Crystal record: Y2Sc5AlN8 (P4/mmm)

Y2Sc5AlN8 was built from Y2Sc5InN8 (P4/mmm; itself made from YSc3N4 by substitution) by replacing In by Al.

The DFT code relaxed the cell in PBEsol, with the DFT code's soft PAW datasets, plane waves to 420 eV, Gaussian smearing of 0.02 eV. A copy was also relaxed with the machine-learned potential PET-MAD-S 1.6 and r2SCAN.

Computing times, on virtual CPUs of a shared Intel Xeon (Granite Rapids) server
Method | k-points | One run
PBEsol | 6×6×3 | 64 s on 1 CPU
r2SCAN | 6×6×3 | 55 s on 1 CPU
PET-MAD-S 1.6 | n/a | under 1 s on 1 CPU
One run is the wall time to compute the 16-atom cell from scratch, at fixed geometry with those k-points, plus any analysis of its bands, orbitals and charges, which differs between methods.

A machine-learned potential finds that this structure, once disturbed, distorts and gains at least 7 meV per atom.

Property | PBEsol | PET-MAD-S 1.6 | r2SCAN
Band gap (eV) | 0.03 | n/a | 0.52
Formation energy (eV/atom) | −1.799 | −1.950 | −1.912
Volume per atom (Å³) | 11.72 | 11.90 | 11.94
Bulk modulus (GPa) | 199 | 181 | 200
Harmonic-mean electron mass (m_e) | n/a | n/a | 0.252
Harmonic-mean hole mass (m_e) | n/a | n/a | 0.37

The PBEsol gap is so narrow that the bands may be crossed or inverted.

At 0 K, PBEsol finds it unstable, with imaginary vibration at the zone centre (down to 223i cm⁻¹).

The crystal is tetragonal (P4/mmm). Its primitive cell in POSCAR format:
Y2Sc5AlN8
1.0
4.5736 0 0
0 4.5736 0
0 0 8.962
N Sc Y Al
8 5 2 1
Direct
0.5 0 0
0 0 0.257
0 0.5 0
0 0 0.743
0 0.5 0.5
0.5 0.5 0.7697
0.5 0 0.5
0.5 0.5 0.2303
0.5 0 0.2457
0 0 0.5
0 0.5 0.2457
0 0.5 0.7543
0.5 0 0.7543
0 0 0
0.5 0.5 0.5
0.5 0.5 0

Y has 6 N at 2.29 to 2.42 Å; Sc has 6 N at 2.18 to 2.29 Å; Al has 6 N at 2.06 to 2.29 Å.